Hexagonal MgIrP from first principles

MgIrP was built from MgNiP (P-6m2) by replacing Ni by Ir.

r2SCAN: meta-GGA DFT (our DFT code), gave the structure
PBEsol: plane-wave DFT (our DFT code), relaxed for itself

Computing times, on virtual CPUs of a shared AMD EPYC server
Method | k-points | One run
r2SCAN (our DFT code) | 11×11×10 | 28 s on 1 CPU
r2SCAN (VASP) | 11×11×10 | not given
PBEsol (our DFT code) | 11×11×10 | 20 s on 1 CPU
TM (VASP) | 11×11×10 | not given
HSE06 (our DFT code) | 9×9×8 | 35 s on 2 CPUs
RPA@r2SCAN (VASP) | n/a | not given
One run is the wall time to compute the 3-atom cell from scratch, at fixed geometry with those k-points, plus any analysis of its bands, orbitals and charges, which differs between methods. The RPA's time for a cell covers about twenty starts of its program, on the primitive cell and several k-meshes, which count as one run.

A machine-learned potential finds that this structure, once disturbed, distorts and gains at least 59 meV per atom. The formation energy's elemental references include orthorhombic P. The plasma energy is the unscreened one, from the bands' slopes on the Fermi surface, which was sampled on a fine grid of its own, and not on the k-mesh. It is not the plasmon's energy, which is shifted by transitions between bands. Among metals that have been measured, Drude fits to optical data mostly come within 10% of such values for simple and noble metals. They are up to about 40% lower for transition metals and their compounds, and lower still for strongly correlated ones. The mean over directions is a root mean square, and can be far from the value in any one direction: here the values in the basal plane and along c differ by a factor of up to 1.7. Spin-orbit coupling can matter with Ir: in tests on metals with 5d elements, it lowered the plasma energy by 5% typically and 17% at most. The product ρλ of resistivity and mean free path follows from the Fermi surface alone, which was sampled on a fine grid of its own, and not on the k-mesh. It assumes one mean free path λ for all electrons, and gives neither ρ nor λ by itself. The smaller it is, the less resistivity a thin film's or wire's surfaces add. As a guide to real films it is rough: among metals that have been measured, fits to resistivity against thickness match it for some, and are larger for most, at times tenfold. The mean over directions is a harmonic one, and can be far from the value in any one direction: here the values in the basal plane and along c differ by a factor of up to 2.1. Spin-orbit coupling can matter with Ir: in tests on W and Pt, it raised ρλ by 10 to 25%.

Hexagonal, P-6m2 (No. 187), with a = 3.891 Å, c = 3.828 Å
Mg 1a (0, 0, 0)
P 1f (2/3, 1/3, 1/2)
Ir 1d (1/3, 2/3, 1/2)

At 0 K, PBEsol finds no imaginary vibration at the zone centre, though the machine-learned potential SevenNet-l3i5 finds it unstable, with imaginary vibration at the zone centre (down to 83i cm⁻¹). The RPA's numerical error is about 5 meV per atom in a crystal with a clear gap and 15 in one without, or at times three times that, so it doesn't resolve smaller differences. In RPA@r2SCAN (VASP), at the r2SCAN geometry, this crystal's formation energy from the elements is −0.459 eV/atom.

Method | Formation energy (eV/atom) | Volume per atom (Å³) | Drude plasma energy (mean over directions), in eV | Resistivity times mean free path, ρλ (mean over directions), in 10⁻¹⁶ Ω m²
r2SCAN | −0.595 | 16.73 | 6.97 | 9.25
PBEsol | −0.517 | 16.47 | 6.71 | 9.35

It has no band gap in r2SCAN. It has none in HSE06 either.